Relaxed structures: SrNiCuAu

Biaxial strain was applied to SrNiCuAu in the (100) plane. Positive strain is tensile. Indices refer to the conventional cell of the ordered crystal (Pm). The atoms and the rest of the lattice relaxed, so that the only stress is the imposed one.

SrNiCuAu (Pm), relaxed in r2SCAN (VASP):
{"group": "Pm", "cell": {"a": 5.743, "b": 4.278, "c": 7.229, "beta": 109.58}, "sites": [["Au", "1a", 0.4024, 0, 0.8134], ["Au", "1a", 0.9722, 0, 0.5015], ["Cu", "1b", 0.4933, 0.5, 0.0159], ["Cu", "1b", 0.8631, 0.5, 0.3002], ["Ni", "1a", 0.6232, 0, 0.1833], ["Ni", "1b", 0.1346, 0.5, 0.6926], ["Sr", "1a", 0.0004, 0, 0.9996], ["Sr", "1b", 0.5003, 0.5, 0.4986]]}

SrNiCuAu (Pm), relaxed in PBEsol (VASP):
{"group": "Pm", "cell": {"a": 5.674, "b": 4.257, "c": 7.159, "beta": 109.26}, "sites": [["Au", "1a", 0.4015, 0, 0.8132], ["Au", "1a", 0.975, 0, 0.5006], ["Cu", "1b", 0.4946, 0.5, 0.0147], ["Cu", "1b", 0.8652, 0.5, 0.3005], ["Ni", "1a", 0.6212, 0, 0.1843], ["Ni", "1b", 0.1334, 0.5, 0.6927], ["Sr", "1a", 0.9995, 0, 0.0011], ["Sr", "1b", 0.4993, 0.5, 0.4981]]}

SrNiCuAu (Pm), relaxed in LDA (SIESTA):
{"group": "Pm", "cell": {"a": 5.593, "b": 4.195, "c": 7.09, "beta": 109.1}, "sites": [["Au", "1a", 0.4071, 0, 0.8125], ["Au", "1a", 0.9763, 0, 0.4993], ["Cu", "1b", 0.4925, 0.5, 0.0164], ["Cu", "1b", 0.8642, 0.5, 0.297], ["Ni", "1a", 0.618, 0, 0.1848], ["Ni", "1b", 0.1326, 0.5, 0.6962], ["Sr", "1a", 0.002, 0, 0.0031], ["Sr", "1b", 0.4969, 0.5, 0.496]]}

SrNiCuAu (Pm), -0.5% biaxial strain in the (100) plane, relaxed in r2SCAN (VASP):
{"group": "Pm", "cell": {"a": 5.766, "b": 4.257, "c": 7.194, "beta": 109.35}, "sites": [["Au", "1a", 0.4029, 0, 0.813], ["Au", "1a", 0.9724, 0, 0.5022], ["Cu", "1b", 0.493, 0.5, 0.0168], ["Cu", "1b", 0.8635, 0.5, 0.2994], ["Ni", "1a", 0.6237, 0, 0.1841], ["Ni", "1b", 0.135, 0.5, 0.6938], ["Sr", "1a", 0.9994, 0, 0.9984], ["Sr", "1b", 0.4998, 0.5, 0.4975]]}

SrNiCuAu (Pm), -0.5% biaxial strain in the (100) plane, relaxed in PBEsol (VASP):
{"group": "Pm", "cell": {"a": 5.697, "b": 4.235, "c": 7.123, "beta": 109.02}, "sites": [["Au", "1a", 0.4021, 0, 0.8128], ["Au", "1a", 0.9752, 0, 0.5013], ["Cu", "1b", 0.4942, 0.5, 0.0157], ["Cu", "1b", 0.8654, 0.5, 0.2997], ["Ni", "1a", 0.6219, 0, 0.1851], ["Ni", "1b", 0.1339, 0.5, 0.694], ["Sr", "1a", 0.9984, 0, 0.9997], ["Sr", "1b", 0.4985, 0.5, 0.4968]]}

SrNiCuAu (Pm), -0.5% biaxial strain in the (100) plane, relaxed in LDA (SIESTA):
{"group": "Pm", "cell": {"a": 5.613, "b": 4.174, "c": 7.055, "beta": 108.85}, "sites": [["Au", "1a", 0.4078, 0, 0.8122], ["Au", "1a", 0.9767, 0, 0.5], ["Cu", "1b", 0.4922, 0.5, 0.0174], ["Cu", "1b", 0.8645, 0.5, 0.2963], ["Ni", "1a", 0.6187, 0, 0.1858], ["Ni", "1b", 0.1331, 0.5, 0.6976], ["Sr", "1a", 0.0007, 0, 0.0014], ["Sr", "1b", 0.4959, 0.5, 0.4946]]}

SrNiCuAu (Pm), +0.5% biaxial strain in the (100) plane, relaxed in r2SCAN (VASP):
{"group": "Pm", "cell": {"a": 5.722, "b": 4.299, "c": 7.266, "beta": 109.83}, "sites": [["Au", "1a", 0.402, 0, 0.8138], ["Au", "1a", 0.9719, 0, 0.5009], ["Cu", "1b", 0.4936, 0.5, 0.015], ["Cu", "1b", 0.8627, 0.5, 0.3012], ["Ni", "1a", 0.6228, 0, 0.1824], ["Ni", "1b", 0.1342, 0.5, 0.6915], ["Sr", "1a", 0.0014, 0, 0.0007], ["Sr", "1b", 0.5009, 0.5, 0.4998]]}

SrNiCuAu (Pm), +0.5% biaxial strain in the (100) plane, relaxed in PBEsol (VASP):
{"group": "Pm", "cell": {"a": 5.653, "b": 4.278, "c": 7.195, "beta": 109.51}, "sites": [["Au", "1a", 0.401, 0, 0.8136], ["Au", "1a", 0.9749, 0, 0.4998], ["Cu", "1b", 0.4945, 0.5, 0.0138], ["Cu", "1b", 0.8648, 0.5, 0.3012], ["Ni", "1a", 0.6207, 0, 0.1834], ["Ni", "1b", 0.133, 0.5, 0.6914], ["Sr", "1a", 0.0006, 0, 0.0025], ["Sr", "1b", 0.5002, 0.5, 0.4994]]}

SrNiCuAu (Pm), +0.5% biaxial strain in the (100) plane, relaxed in LDA (SIESTA):
{"group": "Pm", "cell": {"a": 5.574, "b": 4.216, "c": 7.125, "beta": 109.34}, "sites": [["Au", "1a", 0.4062, 0, 0.8129], ["Au", "1a", 0.9762, 0, 0.4985], ["Cu", "1b", 0.4929, 0.5, 0.0154], ["Cu", "1b", 0.864, 0.5, 0.2978], ["Ni", "1a", 0.6175, 0, 0.1839], ["Ni", "1b", 0.1321, 0.5, 0.6948], ["Sr", "1a", 0.0027, 0, 0.0044], ["Sr", "1b", 0.4981, 0.5, 0.4975]]}

SrNiCuAu (Pm), +1% biaxial strain in the (100) plane, relaxed in r2SCAN (VASP):
{"group": "Pm", "cell": {"a": 5.701, "b": 4.321, "c": 7.302, "beta": 110.06}, "sites": [["Au", "1a", 0.4012, 0, 0.8141], ["Au", "1a", 0.9715, 0, 0.5002], ["Cu", "1b", 0.4944, 0.5, 0.0138], ["Cu", "1b", 0.8623, 0.5, 0.3018], ["Ni", "1a", 0.6224, 0, 0.1816], ["Ni", "1b", 0.1337, 0.5, 0.6902], ["Sr", "1a", 0.0025, 0, 0.0023], ["Sr", "1b", 0.5017, 0.5, 0.5013]]}

SrNiCuAu (Pm), +1% biaxial strain in the (100) plane, relaxed in PBEsol (VASP):
{"group": "Pm", "cell": {"a": 5.633, "b": 4.299, "c": 7.231, "beta": 109.76}, "sites": [["Au", "1a", 0.4002, 0, 0.814], ["Au", "1a", 0.9748, 0, 0.499], ["Cu", "1b", 0.4949, 0.5, 0.0127], ["Cu", "1b", 0.8643, 0.5, 0.302], ["Ni", "1a", 0.6201, 0, 0.1825], ["Ni", "1b", 0.1326, 0.5, 0.6901], ["Sr", "1a", 0.0017, 0, 0.004], ["Sr", "1b", 0.501, 0.5, 0.5008]]}

SrNiCuAu (Pm), +1% biaxial strain in the (100) plane, relaxed in LDA (SIESTA):
{"group": "Pm", "cell": {"a": 5.553, "b": 4.237, "c": 7.161, "beta": 109.58}, "sites": [["Au", "1a", 0.4055, 0, 0.8133], ["Au", "1a", 0.976, 0, 0.4978], ["Cu", "1b", 0.4932, 0.5, 0.0144], ["Cu", "1b", 0.8635, 0.5, 0.2985], ["Ni", "1a", 0.617, 0, 0.1829], ["Ni", "1b", 0.1316, 0.5, 0.6934], ["Sr", "1a", 0.004, 0, 0.006], ["Sr", "1b", 0.4988, 0.5, 0.4989]]}

SrNiCuAu (Pm), +1% biaxial strain in the (100) plane, other dimensions held, relaxed in r2SCAN (VASP):
{"group": "Pm", "cell": {"a": 5.75, "b": 4.321, "c": 7.302, "beta": 109.76}, "sites": [["Au", "1a", 0.3994, 0, 0.8148], ["Au", "1a", 0.9723, 0, 0.5005], ["Cu", "1b", 0.4955, 0.5, 0.0143], ["Cu", "1b", 0.8614, 0.5, 0.3017], ["Ni", "1a", 0.6244, 0, 0.182], ["Ni", "1b", 0.1348, 0.5, 0.6904], ["Sr", "1a", 0.0002, 0, 0.0006], ["Sr", "1b", 0.5015, 0.5, 0.5009]]}

SrNiCuAu (Pm), +1% biaxial strain in the (100) plane, other dimensions held, relaxed in PBEsol (VASP):
{"group": "Pm", "cell": {"a": 5.679, "b": 4.299, "c": 7.231, "beta": 109.44}, "sites": [["Au", "1a", 0.3983, 0, 0.8147], ["Au", "1a", 0.9762, 0, 0.499], ["Cu", "1b", 0.4961, 0.5, 0.0132], ["Cu", "1b", 0.8633, 0.5, 0.3019], ["Ni", "1a", 0.6222, 0, 0.1831], ["Ni", "1b", 0.1337, 0.5, 0.6902], ["Sr", "1a", 0.9992, 0, 0.0025], ["Sr", "1b", 0.5006, 0.5, 0.5004]]}

SrNiCuAu (Pm), +1% biaxial strain in the (100) plane, other dimensions held, relaxed in LDA (SIESTA):
{"group": "Pm", "cell": {"a": 5.599, "b": 4.237, "c": 7.161, "beta": 109.28}, "sites": [["Au", "1a", 0.4038, 0, 0.8138], ["Au", "1a", 0.9768, 0, 0.498], ["Cu", "1b", 0.4943, 0.5, 0.0148], ["Cu", "1b", 0.8625, 0.5, 0.2984], ["Ni", "1a", 0.619, 0, 0.1835], ["Ni", "1b", 0.1329, 0.5, 0.6936], ["Sr", "1a", 0.0018, 0, 0.0045], ["Sr", "1b", 0.4984, 0.5, 0.4985]]}
